Relaxed structures: SrSnN2

In SrSnN2, one Sn atom in 8 was replaced by Nb or Bi. All runs used one cell of 32 atoms, in which the atoms and the lattice relaxed.

Nb substituting for Sn in SrSnN2 (P4/nmm), 1 in 8, spin-polarized, relaxed in PBE (VASP):
{"group": "I4mm", "cell": {"a": 8.083, "c": 16.752}, "sites": [["N", "2a", 0, 0, 0.0865], ["N", "2a", 0, 0, 0.5768], ["N", "4b", 0, 0.5, 0.0752], ["N", "8c", 0.2497, 0.2497, 0.4247], ["N", "8d", 0, 0.2447, 0.2449], ["N", "8d", 0, 0.2518, 0.7508], ["Nb", "2a", 0, 0, 0.1982], ["Sn", "2a", 0, 0, 0.6991], ["Sn", "4b", 0, 0.5, 0.1971], ["Sn", "8c", 0.2485, 0.2485, 0.3019], ["Sr", "2a", 0, 0, 0.4299], ["Sr", "2a", 0, 0, 0.9286], ["Sr", "4b", 0, 0.5, 0.4298], ["Sr", "8c", 0.2459, 0.2459, 0.5719]]}

Bi substituting for Sn in SrSnN2 (P4/nmm), 1 in 8, spin-polarized, relaxed in PBE (VASP):
{"group": "I4mm", "cell": {"a": 8.123, "c": 16.938}, "sites": [["Bi", "2a", 0, 0, 0.2003], ["N", "2a", 0, 0, 0.0747], ["N", "2a", 0, 0, 0.5723], ["N", "4b", 0, 0.5, 0.0764], ["N", "8c", 0.2467, 0.2467, 0.9241], ["N", "8d", 0, 0.2466, 0.7468], ["N", "8d", 0, 0.2606, 0.2565], ["Sn", "2a", 0, 0, 0.6941], ["Sn", "4b", 0, 0.5, 0.1978], ["Sn", "8c", 0.2446, 0.2446, 0.8032], ["Sr", "2a", 0, 0, 0.4261], ["Sr", "2a", 0, 0, 0.9303], ["Sr", "4b", 0, 0.5, 0.4297], ["Sr", "8c", 0.2462, 0.2462, 0.568]]}
